Relaxed structures: YTi2Ga4

Films of YTi2Ga4 with (101) faces were cut to different thicknesses. Each has the bulk's composition, and bare surfaces. The in-plane lattice was held at the bulk's, and all atoms relaxed.

The (101) surface of YTi2Ga4 (I4/mmm), 4.2 Å film, relaxed in LDA (GPAW):
7
Lattice="5.3854 0 0 -1.3177 5.2217 0 0 0 15.5082" pbc="T T F"
Ga 1.422 0.505 6.593
Ga 3.926 3.719 6.593
Ti 4.119 0.986 6.697
Y 1.318 3.169 7.754
Ti 5.219 0.13 8.812
Ga 2.531 0.611 8.915
Ga 4.095 2.618 8.915

The (101) surface of YTi2Ga4 (I4/mmm), 8.3 Å film, relaxed in LDA (GPAW):
14
Lattice="5.3854 0 0 -1.3177 5.2217 0 0 0 19.6585" pbc="T T F"
Ga 1.615 0.381 6.599
Ga 4.093 3.563 6.599
Ti 4.213 0.913 6.846
Y 1.456 3.061 7.701
Ti -1.303 5.21 8.835
Ga 2.702 0.442 9.028
Ga 4.3 2.494 9.028
Ga 0.97 1.791 10.63
Ga 2.569 3.843 10.63
Ti -0.13 4.296 10.824
Y 3.815 1.223 11.958
Ti 1.057 3.371 12.812
Ga 1.178 0.722 13.06
Ga 3.656 3.903 13.06

The (101) surface of YTi2Ga4 (I4/mmm), 12.5 Å film, relaxed in LDA (GPAW):
21
Lattice="5.3854 0 0 -1.3177 5.2217 0 0 0 23.8088" pbc="T T F"
Ga 1.592 0.405 6.598
Ga 4.065 3.579 6.598
Ti 4.211 0.915 6.826
Y 1.428 3.083 7.656
Ti 5.376 0.008 8.84
Ga 2.695 0.429 9.028
Ga 4.311 2.503 9.028
Ga 1.046 1.748 10.634
Ga 2.629 3.78 10.634
Ti -0.062 4.244 10.876
Y 3.953 1.116 11.904
Ti 1.265 3.21 12.933
Ga 1.475 0.484 13.174
Ga 3.96 3.673 13.174
Ga -0.174 1.802 14.78
Ga 2.278 4.95 14.78
Ti 2.531 2.224 14.968
Y -0.224 4.37 16.153
Ti 3.695 1.317 16.983
Ga 0.929 1.827 17.211
Ga 2.524 3.874 17.211
